Crystal record: MoW2N3 (P-62c)

This crystal was built from WN (P-6m2) by replacing 33.3% of the W by Mo in an ordered pattern.

How was it computed?
We optimised the atoms and lattice with plane-wave PBEsol in VASP, keeping the symmetry. For comparison we relaxed it with the machine-learned potential PET-MAD-S 1.6 and TPSS (VASP).

Computing times, on virtual CPUs of a shared Intel Xeon server
Method | k-points | One run
PBEsol (VASP) | 7×7×6 | 2.1 min on 1 CPU
TPSS (VASP) | 7×7×6 | 4.9 min on 1 CPU
PET-MAD-S 1.6 | n/a | under 1 s on 1 CPU
One run is the wall time to compute the 12-atom cell from scratch, at fixed geometry with those k-points, plus any analysis of its bands, orbitals and charges, which differs between methods.

PBEsol: This metal's phonons change too much with the k-mesh or smearing to give. The density of states is a broadened average over interpolated bands, and can be 20% or more from the value at the Fermi level itself. A review of the runs doubts the density of states from PBEsol (VASP), as the cell's symmetry or starting geometry may have kept it from a lower structure.

Where are the atoms?
data_MoW2N3
_symmetry_space_group_name_H-M 'P-62c'
_symmetry_Int_Tables_number 190
_cell_length_a 4.931
_cell_length_b 4.931
_cell_length_c 5.721
_cell_angle_alpha 90
_cell_angle_beta 90
_cell_angle_gamma 120
loop_
_atom_site_label
_atom_site_fract_x
_atom_site_fract_y
_atom_site_fract_z
N1 0 0.6694 0
Mo1 0.3333 0.6667 0.25
W1 0.6667 0.3333 0.25
W2 0 0 0.25

What does the calculation predict?
Property | PBEsol | PET-MAD-S 1.6 | TPSS
Formation energy (eV/atom) | −0.388 | −0.271 | −0.205
Volume per atom (Å³) | 10.04 | 10.09 | 10.22
Bulk modulus (GPa) | n/a | 326 | n/a
Density of states within 0.4 eV of E_F (states/eV per atom) | 0.54 | n/a | 0.56

It has no band gap in PBEsol, and the states at the Fermi level are mainly W d and Mo d.

What is known of its stability?
At 0 K, PBEsol finds it unstable, with imaginary vibration at the zone centre (down to 66i cm⁻¹).